Relaxed structures: SrLiSeF

In SrLiSeF, every Sr atom was replaced by Ca, Ba or Pb. Each began in the structure of SrLiSeF, and the atoms and the lattice relaxed within its symmetry.

SrLiSeF (P4/nmm), relaxed in WC (GPAW):
{"group": "P4/nmm", "origin": 2, "cell": {"a": 4.078, "c": 9.008}, "sites": [["F", "2b", 0.25, 0.75, 0.5], ["Li", "2a", 0.25, 0.75, 0], ["Se", "2c", 0.25, 0.25, 0.1724], ["Sr", "2c", 0.25, 0.25, 0.6539]]}

SrLiSeF (P4/nmm), relaxed in r2SCAN-L (VASP):
{"group": "P4/nmm", "origin": 2, "cell": {"a": 4.086, "c": 9.043}, "sites": [["F", "2b", 0.25, 0.75, 0.5], ["Li", "2a", 0.25, 0.75, 0], ["Se", "2c", 0.25, 0.25, 0.1687], ["Sr", "2c", 0.25, 0.25, 0.6555]]}

SrLiSeF (P4/nmm), relaxed in LDA (SIESTA):
{"group": "P4/nmm", "origin": 2, "cell": {"a": 4.03, "c": 8.833}, "sites": [["F", "2b", 0.25, 0.75, 0.5], ["Li", "2a", 0.25, 0.75, 0], ["Se", "2c", 0.25, 0.25, 0.1725], ["Sr", "2c", 0.25, 0.25, 0.6549]]}

CaLiSeF (P4/nmm), relaxed in WC (GPAW):
{"group": "P4/nmm", "origin": 2, "cell": {"a": 3.911, "c": 8.772}, "sites": [["Ca", "2c", 0.25, 0.25, 0.6451], ["F", "2b", 0.25, 0.75, 0.5], ["Li", "2a", 0.25, 0.75, 0], ["Se", "2c", 0.25, 0.25, 0.1836]]}

CaLiSeF (P4/nmm), relaxed in r2SCAN (VASP):
{"group": "P4/nmm", "origin": 2, "cell": {"a": 3.932, "c": 8.803}, "sites": [["Ca", "2c", 0.25, 0.25, 0.646], ["F", "2b", 0.25, 0.75, 0.5], ["Li", "2a", 0.25, 0.75, 0], ["Se", "2c", 0.25, 0.25, 0.1802]]}

CaLiSeF (P4/nmm), relaxed in r2SCAN-L (VASP):
{"group": "P4/nmm", "origin": 2, "cell": {"a": 3.91, "c": 8.78}, "sites": [["Ca", "2c", 0.25, 0.25, 0.6465], ["F", "2b", 0.25, 0.75, 0.5], ["Li", "2a", 0.25, 0.75, 0], ["Se", "2c", 0.25, 0.25, 0.1805]]}

CaLiSeF (P4/nmm), relaxed in HSE06 (VASP):
{"group": "P4/nmm", "origin": 2, "cell": {"a": 3.933, "c": 8.839}, "sites": [["Ca", "2c", 0.25, 0.25, 0.6464], ["F", "2b", 0.25, 0.75, 0.5], ["Li", "2a", 0.25, 0.75, 0], ["Se", "2c", 0.25, 0.25, 0.179]]}

BaLiSeF (P4/nmm), relaxed in WC (GPAW):
{"group": "P4/nmm", "origin": 2, "cell": {"a": 4.268, "c": 9.286}, "sites": [["Ba", "2c", 0.25, 0.25, 0.6643], ["F", "2b", 0.25, 0.75, 0.5], ["Li", "2a", 0.25, 0.75, 0], ["Se", "2c", 0.25, 0.25, 0.159]]}

BaLiSeF (P4/nmm), relaxed in r2SCAN (VASP):
{"group": "P4/nmm", "origin": 2, "cell": {"a": 4.296, "c": 9.317}, "sites": [["Ba", "2c", 0.25, 0.25, 0.6641], ["F", "2b", 0.25, 0.75, 0.5], ["Li", "2a", 0.25, 0.75, 0], ["Se", "2c", 0.25, 0.25, 0.1562]]}

BaLiSeF (P4/nmm), relaxed in r2SCAN-L (VASP):
{"group": "P4/nmm", "origin": 2, "cell": {"a": 4.278, "c": 9.318}, "sites": [["Ba", "2c", 0.25, 0.25, 0.6646], ["F", "2b", 0.25, 0.75, 0.5], ["Li", "2a", 0.25, 0.75, 0], ["Se", "2c", 0.25, 0.25, 0.156]]}

BaLiSeF (P4/nmm), relaxed in HSE06 (VASP):
{"group": "P4/nmm", "origin": 2, "cell": {"a": 4.284, "c": 9.363}, "sites": [["Ba", "2c", 0.25, 0.25, 0.6645], ["F", "2b", 0.25, 0.75, 0.5], ["Li", "2a", 0.25, 0.75, 0], ["Se", "2c", 0.25, 0.25, 0.1555]]}

PbLiSeF (P4/nmm), relaxed in WC (GPAW):
{"group": "P4/nmm", "origin": 2, "cell": {"a": 4.068, "c": 9.06}, "sites": [["F", "2b", 0.25, 0.75, 0.5], ["Li", "2a", 0.25, 0.75, 0], ["Pb", "2c", 0.25, 0.25, 0.6643], ["Se", "2c", 0.25, 0.25, 0.1728]]}

PbLiSeF (P4/nmm), relaxed in r2SCAN (VASP):
{"group": "P4/nmm", "origin": 2, "cell": {"a": 4.098, "c": 9.11}, "sites": [["F", "2b", 0.25, 0.75, 0.5], ["Li", "2a", 0.25, 0.75, 0], ["Pb", "2c", 0.25, 0.25, 0.6636], ["Se", "2c", 0.25, 0.25, 0.1687]]}

PbLiSeF (P4/nmm), relaxed in r2SCAN-L (VASP):
{"group": "P4/nmm", "origin": 2, "cell": {"a": 4.092, "c": 9.126}, "sites": [["F", "2b", 0.25, 0.75, 0.5], ["Li", "2a", 0.25, 0.75, 0], ["Pb", "2c", 0.25, 0.25, 0.664], ["Se", "2c", 0.25, 0.25, 0.1674]]}

PbLiSeF (P4/nmm), relaxed in HSE06 (VASP):
{"group": "P4/nmm", "origin": 2, "cell": {"a": 4.091, "c": 9.164}, "sites": [["F", "2b", 0.25, 0.75, 0.5], ["Li", "2a", 0.25, 0.75, 0], ["Pb", "2c", 0.25, 0.25, 0.6644], ["Se", "2c", 0.25, 0.25, 0.1678]]}

PbLiSeF (P4/nmm), relaxed in LDA (SIESTA):
{"group": "P4/nmm", "origin": 2, "cell": {"a": 4.044, "c": 8.944}, "sites": [["F", "2b", 0.25, 0.75, 0.5], ["Li", "2a", 0.25, 0.75, 0], ["Pb", "2c", 0.25, 0.25, 0.6648], ["Se", "2c", 0.25, 0.25, 0.1713]]}

CaLiSeF (P4/nmm), held on the lattice of SrLiSeF, relaxed in PBEsol (VASP):
{"group": "P4/nmm", "origin": 2, "cell": {"a": 4.071, "c": 8.981}, "sites": [["Ca", "2c", 0.25, 0.25, 0.6399], ["F", "2b", 0.25, 0.75, 0.5], ["Li", "2a", 0.25, 0.75, 0], ["Se", "2c", 0.25, 0.25, 0.1819]]}

CaLiSeF (P4/nmm), held on the lattice of SrLiSeF, relaxed in WC (GPAW):
{"group": "P4/nmm", "origin": 2, "cell": {"a": 4.078, "c": 9.008}, "sites": [["Ca", "2c", 0.25, 0.25, 0.6388], ["F", "2b", 0.25, 0.75, 0.5], ["Li", "2a", 0.25, 0.75, 0], ["Se", "2c", 0.25, 0.25, 0.1834]]}

CaLiSeF (P4/nmm), held on the lattice of SrLiSeF, relaxed in r2SCAN (VASP):
{"group": "P4/nmm", "origin": 2, "cell": {"a": 4.102, "c": 9.057}, "sites": [["Ca", "2c", 0.25, 0.25, 0.6396], ["F", "2b", 0.25, 0.75, 0.5], ["Li", "2a", 0.25, 0.75, 0], ["Se", "2c", 0.25, 0.25, 0.1803]]}

CaLiSeF (P4/nmm), held on the lattice of SrLiSeF, relaxed in r2SCAN-L (VASP):
{"group": "P4/nmm", "origin": 2, "cell": {"a": 4.086, "c": 9.044}, "sites": [["Ca", "2c", 0.25, 0.25, 0.6399], ["F", "2b", 0.25, 0.75, 0.5], ["Li", "2a", 0.25, 0.75, 0], ["Se", "2c", 0.25, 0.25, 0.1803]]}

CaLiSeF (P4/nmm), held on the lattice of SrLiSeF, relaxed in HSE06 (VASP):
{"group": "P4/nmm", "origin": 2, "cell": {"a": 4.101, "c": 9.094}, "sites": [["Ca", "2c", 0.25, 0.25, 0.6404], ["F", "2b", 0.25, 0.75, 0.5], ["Li", "2a", 0.25, 0.75, 0], ["Se", "2c", 0.25, 0.25, 0.1788]]}
